Relaxed structures: WS2

Superlattices of WS2 and WSe2 were built with (0001) interfaces. Each has n planes of S and then n of Se, and n was varied. Each stands free: its atoms and lattice relaxed, so the two kinds of layer share one in-plane lattice. The two pure crystals are given unstrained, in the same structure.

WSeS (P-6m2), 2 + 2 superlattice, relaxed in PBE+D3(BJ) (VASP):
{"group": "P-6m2", "cell": {"a": 3.214, "c": 12.466}, "sites": [["S", "2h", "1/3", "2/3", 0.1247], ["Se", "2g", 0, 0, 0.3627], ["W", "1a", 0, 0, 0], ["W", "1d", "1/3", "2/3", 0.5]]}

WSeS (P-6m2), 2 + 2 superlattice, relaxed in rev-vdW-DF2 (CP2K):
{"group": "P-6m2", "cell": {"a": 3.239, "c": 12.806}, "sites": [["S", "2h", "1/3", "2/3", 0.1213], ["Se", "2g", 0, 0, 0.3659], ["W", "1a", 0, 0, 0], ["W", "1d", "1/3", "2/3", 0.5]]}

WSeS (P-3m1), 4 + 4 superlattice, relaxed in PBE+D3(BJ) (VASP):
{"group": "P-3m1", "cell": {"a": 3.214, "c": 24.94}, "sites": [["S", "2d", "1/3", "2/3", 0.8168], ["S", "2d", "1/3", "2/3", 0.9414], ["Se", "2d", "1/3", "2/3", 0.3022], ["Se", "2d", "1/3", "2/3", 0.4395], ["W", "2d", "1/3", "2/3", 0.1209], ["W", "2d", "1/3", "2/3", 0.6292]]}
